Relaxed structures: Ti2C

In Ti2C, one Ti atom in 16 was replaced by Na, Sn or Au. All runs used one cell of 24 atoms, in which the atoms and the lattice relaxed.

Ti2C (I41/amd), relaxed in PBEsol:
{"group": "I4_1/amd", "origin": 2, "cell": {"a": 6.05, "c": 8.536}, "sites": [["C", "8c", 0, 0, 0], ["Ti", "16h", 0, 0.0121, 0.7557]]}

Ti2C (I41/amd), relaxed in HISS:
{"group": "I4_1/amd", "origin": 2, "cell": {"a": 6.045, "c": 8.529}, "sites": [["C", "8c", 0, 0, 0], ["Ti", "16h", 0, 0.0136, 0.7564]]}

Na substituting for Ti in Ti2C (I41/amd), 1 in 16, relaxed in PBEsol:
24
Lattice="0 -4.309 4.309 0.0115 -4.2935 -4.2935 8.594 -0.0115 -0.0115" pbc="T T T"
Ti 3.26 -3.316 -3.316
C 5.348 -3.229 -3.229
Ti 7.464 -3.183 -3.183
Ti 1.149 -5.428 -3.141
Ti 1.149 -7.45 -1.119
C 0.971 -5.386 -1.077
Ti 5.463 -3.152 -1.131
C 7.529 -3.229 -1.082
Ti 3.295 -1.092 -1.092
C 5.394 -1.08 -1.08
Ti 7.499 -1.128 -1.128
Ti 7.499 -5.329 -1.02
Ti 1.001 -3.295 -1.031
Na 3.349 -5.244 -0.935
Ti 1.001 -5.34 1.014
Ti 7.571 -3.289 1.02
C 3.208 -1.088 0.972
Ti 5.312 -1.04 0.998
C 7.529 -5.391 1.08
C 1.095 -3.24 1.069
Ti 5.463 -5.44 1.157
Ti 3.183 -3.128 1.181
C 3.208 -3.337 3.221
Ti 5.312 -3.312 3.269

Na substituting for Ti in Ti2C (I41/amd), 1 in 16, relaxed in r2SCAN:
24
Lattice="0 -4.3449 4.3449 0.0117 -4.3282 -4.3282 8.6715 -0.0116 -0.0116" pbc="T T T"
Ti 3.293 -3.348 -3.348
C 5.391 -3.254 -3.254
Ti 1.166 -5.474 -3.159
Ti 7.526 -3.205 -3.205
Ti 1.166 -7.504 -1.129
C 0.973 -5.432 -1.087
C 7.597 -3.254 -1.09
Ti 5.52 -3.173 -1.141
Ti 3.332 -1.101 -1.101
C 5.445 -1.089 -1.089
Ti 7.567 -1.139 -1.139
Ti 7.565 -5.369 -1.024
Ti 1.002 -3.327 -1.038
Na 3.372 -5.292 -0.947
Ti 1.002 -5.382 1.018
Ti 7.644 -3.319 1.026
C 3.236 -1.097 0.975
Ti 5.357 -1.045 1.002
C 7.597 -5.435 1.091
C 1.11 -3.268 1.077
Ti 5.52 -5.486 1.171
Ti 3.211 -3.147 1.198
C 3.236 -3.37 3.248
Ti 5.357 -3.343 3.3

Na substituting for Ti in Ti2C (I41/amd), 1 in 16, relaxed in HSE06:
24
Lattice="0 -4.3243 4.3243 0.012 -4.3065 -4.3065 8.6217 -0.0119 -0.0119" pbc="T T T"
Ti 3.275 -3.335 -3.335
C 5.36 -3.24 -3.24
Ti 7.481 -3.184 -3.184
Ti 1.159 -5.447 -3.137
Ti 1.159 -7.461 -1.122
C 0.972 -5.403 -1.079
Ti 5.49 -3.154 -1.139
C 7.554 -3.241 -1.084
Ti 3.315 -1.096 -1.096
C 5.412 -1.084 -1.084
Ti 7.524 -1.138 -1.138
Ti 7.524 -5.341 -1.017
Ti 0.993 -3.311 -1.028
Na 3.36 -5.264 -0.94
Ti 0.993 -5.353 1.013
Ti 7.604 -3.306 1.018
C 3.214 -1.093 0.966
Ti 5.326 -1.037 0.991
C 7.554 -5.409 1.084
C 1.103 -3.248 1.076
Ti 5.49 -5.464 1.171
Ti 3.189 -3.133 1.191
C 3.214 -3.358 3.231
Ti 5.326 -3.333 3.287

Na substituting for Ti in Ti2C (I41/amd), 1 in 16, relaxed in HISS:
24
Lattice="0 -4.3102 4.3102 0.0116 -4.2915 -4.2915 8.5895 -0.0115 -0.0115" pbc="T T T"
Ti 3.266 -3.323 -3.323
C 5.338 -3.228 -3.228
Ti 7.451 -3.172 -3.172
Ti 1.153 -5.427 -3.126
Ti 1.153 -7.436 -1.117
C 0.962 -5.386 -1.076
C 7.527 -3.228 -1.081
Ti 5.473 -3.14 -1.135
Ti 3.305 -1.093 -1.093
C 5.392 -1.08 -1.08
Ti 7.499 -1.134 -1.134
Ti 7.492 -5.321 -1.011
Ti 0.986 -3.302 -1.023
Na 3.346 -5.247 -0.937
Ti 0.986 -5.333 1.008
Ti 7.572 -3.297 1.013
C 3.201 -1.089 0.959
Ti 5.31 -1.032 0.987
C 7.527 -5.391 1.082
C 1.102 -3.237 1.073
Ti 5.473 -5.445 1.17
Ti 3.177 -3.119 1.191
C 3.201 -3.351 3.221
Ti 5.31 -3.323 3.278

Sn substituting for Ti in Ti2C (I41/amd), 1 in 16, relaxed in PBEsol:
24
Lattice="0 -4.2921 4.2921 0.0043 -4.288 -4.288 8.5734 -0.0043 -0.0043" pbc="T T T"
Ti 3.249 -3.287 -3.287
C 5.339 -3.226 -3.226
Ti 7.435 -3.178 -3.178
C 1.012 -5.375 -1.083
Ti 5.427 -3.158 -1.135
C 7.501 -3.224 -1.085
Ti 3.273 -1.052 -1.052
C 5.362 -1.081 -1.081
Ti 7.457 -1.127 -1.127
Ti 7.52 -5.314 -1.022
Ti 1.008 -3.275 -1.03
Sn 3.356 -5.213 -0.921
Ti 1.008 -5.322 1.017
Ti 7.55 -3.278 1.014
C 3.201 -1.086 1.012
Ti 5.299 -1.032 1.002
Ti 5.427 -5.427 1.134
C 7.501 -5.377 1.068
C 1.075 -3.23 1.062
Ti 1.128 -1.14 1.133
Ti 3.167 -3.142 1.15
C 3.201 -3.28 3.206
Ti 1.128 -3.159 3.153
Ti 5.299 -3.29 3.26

Sn substituting for Ti in Ti2C (I41/amd), 1 in 16, relaxed in HSE06:
24
Lattice="0 -4.3026 4.3026 0.0057 -4.2988 -4.2988 8.605 -0.0057 -0.0057" pbc="T T T"
Ti 3.272 -3.299 -3.299
C 5.361 -3.237 -3.237
Ti 7.455 -3.185 -3.185
C 1.017 -5.387 -1.084
Ti 5.455 -3.164 -1.145
C 7.529 -3.232 -1.091
Ti 3.292 -1.053 -1.053
C 5.38 -1.088 -1.088
Ti 7.475 -1.135 -1.135
Ti 7.554 -5.323 -1.02
Ti 1.003 -3.285 -1.027
Sn 3.366 -5.23 -0.928
Ti 1.003 -5.33 1.017
Ti 7.582 -3.294 1.009
C 3.213 -1.087 1.014
Ti 5.313 -1.032 0.994
Ti 5.455 -5.448 1.139
C 7.529 -5.394 1.071
C 1.075 -3.238 1.065
Ti 1.143 -1.147 1.146
Ti 3.172 -3.14 1.162
C 3.213 -3.289 3.215
Ti 1.143 -3.157 3.156
Ti 5.313 -3.308 3.27

Sn substituting for Ti in Ti2C (I41/amd), 1 in 16, relaxed in HISS:
24
Lattice="0 -4.2871 4.2871 0.006 -4.2836 -4.2836 8.5627 -0.006 -0.006" pbc="T T T"
Ti 3.256 -3.286 -3.286
C 5.335 -3.226 -3.226
Ti 7.419 -3.172 -3.172
Ti 1.143 -5.426 -3.14
Ti 1.143 -7.427 -1.138
C 1.014 -5.366 -1.079
Ti 5.427 -3.153 -1.142
C 7.493 -3.219 -1.088
C 5.354 -1.085 -1.085
Ti 7.44 -1.131 -1.131
Ti 7.516 -5.303 -1.016
Ti 1 -3.272 -1.022
Ti 3.275 -1.05 -1.05
Sn 3.343 -5.221 -0.934
Ti 1 -5.309 1.015
Ti 7.541 -3.283 1.004
C 3.197 -1.083 1.007
Ti 5.289 -1.028 0.991
Ti 5.427 -5.429 1.134
C 7.493 -5.375 1.068
C 1.069 -3.226 1.061
Ti 3.158 -3.129 1.158
C 3.197 -3.28 3.204
Ti 5.289 -3.296 3.259

Au substituting for Ti in Ti2C (I41/amd), 1 in 16, relaxed in PBEsol:
24
Lattice="0 -4.2752 4.2752 0.0128 -4.2655 -4.2655 8.5255 -0.0128 -0.0128" pbc="T T T"
Ti 3.238 -3.255 -3.255
C 5.315 -3.213 -3.213
Ti 7.402 -3.168 -3.168
Ti 1.138 -5.39 -3.134
Ti 1.138 -7.409 -1.115
C 1.009 -5.349 -1.074
Ti 5.365 -3.177 -1.127
C 7.465 -3.217 -1.081
C 5.327 -1.079 -1.079
Ti 7.416 -1.128 -1.128
Ti 7.481 -5.303 -1.028
Ti 1.031 -3.256 -1.031
Ti 3.245 -1.05 -1.05
Au 3.374 -5.191 -0.916
Ti 1.031 -5.306 1.019
Ti 7.495 -3.264 1.011
C 3.186 -1.082 0.999
Ti 5.276 -1.044 1.009
Ti 5.365 -5.402 1.098
C 7.465 -5.357 1.059
C 1.077 -3.211 1.065
Ti 3.149 -3.158 1.117
C 3.186 -3.277 3.193
Ti 5.276 -3.266 3.231

Au substituting for Ti in Ti2C (I41/amd), 1 in 16, relaxed in r2SCAN:
24
Lattice="0 -4.3181 4.3181 0.0126 -4.3022 -4.3022 8.609 -0.0126 -0.0126" pbc="T T T"
Ti 3.269 -3.298 -3.298
Ti 1.158 -5.442 -3.152
C 5.361 -3.24 -3.24
Ti 7.468 -3.193 -3.193
Ti 1.158 -7.47 -1.124
C 0.992 -5.408 -1.09
Ti 5.428 -3.196 -1.137
C 7.539 -3.245 -1.09
Ti 3.283 -1.072 -1.072
C 5.382 -1.088 -1.088
Ti 7.489 -1.141 -1.141
Ti 7.541 -5.346 -1.028
Ti 1.032 -3.299 -1.04
Au 3.471 -5.169 -0.851
Ti 1.032 -5.358 1.019
Ti 7.569 -3.299 1.019
C 3.206 -1.103 0.979
Ti 5.316 -1.05 1.013
Ti 5.428 -5.456 1.122
C 7.539 -5.408 1.073
C 1.09 -3.243 1.075
Ti 3.176 -3.171 1.147
C 3.206 -3.339 3.215
Ti 5.316 -3.305 3.268

Au substituting for Ti in Ti2C (I41/amd), 1 in 16, relaxed in HSE06:
24
Lattice="0 -4.3032 4.3032 0.0135 -4.2813 -4.2813 8.558 -0.0135 -0.0135" pbc="T T T"
Ti 3.251 -3.283 -3.283
C 5.326 -3.224 -3.224
Ti 7.42 -3.171 -3.171
Ti 1.152 -5.416 -3.127
Ti 1.152 -7.43 -1.112
C 0.988 -5.38 -1.077
Ti 5.398 -3.174 -1.132
C 7.496 -3.232 -1.082
Ti 3.266 -1.07 -1.07
C 5.353 -1.081 -1.081
Ti 7.447 -1.139 -1.139
Ti 7.497 -5.32 -1.016
Ti 1.024 -3.287 -1.027
Au 3.446 -5.177 -0.874
Ti 1.024 -5.33 1.016
Ti 7.525 -3.286 1.017
C 3.183 -1.101 0.965
Ti 5.286 -1.041 1.002
Ti 5.398 -5.436 1.129
C 7.496 -5.385 1.072
C 1.088 -3.226 1.077
Ti 3.159 -3.157 1.147
C 3.183 -3.339 3.202
Ti 5.286 -3.301 3.262

Au substituting for Ti in Ti2C (I41/amd), 1 in 16, relaxed in HISS:
24
Lattice="0 -4.2898 4.2898 0.013 -4.266 -4.266 8.5298 -0.0129 -0.0129" pbc="T T T"
Ti 3.241 -3.27 -3.27
C 5.305 -3.21 -3.21
Ti 7.392 -3.16 -3.16
Ti 1.147 -5.396 -3.116
Ti 1.147 -7.406 -1.107
C 0.976 -5.365 -1.075
Ti 5.385 -3.16 -1.127
C 7.474 -3.218 -1.079
Ti 3.256 -1.068 -1.068
C 5.337 -1.076 -1.076
Ti 7.424 -1.134 -1.134
Ti 7.467 -5.297 -1.008
Ti 1.02 -3.278 -1.023
Au 3.439 -5.16 -0.87
Ti 1.02 -5.313 1.012
Ti 7.495 -3.276 1.014
C 3.169 -1.099 0.956
Ti 5.269 -1.035 0.998
Ti 5.385 -5.416 1.13
C 7.474 -5.368 1.072
C 1.087 -3.214 1.075
Ti 3.15 -3.142 1.147
C 3.169 -3.334 3.191
Ti 5.269 -3.292 3.255
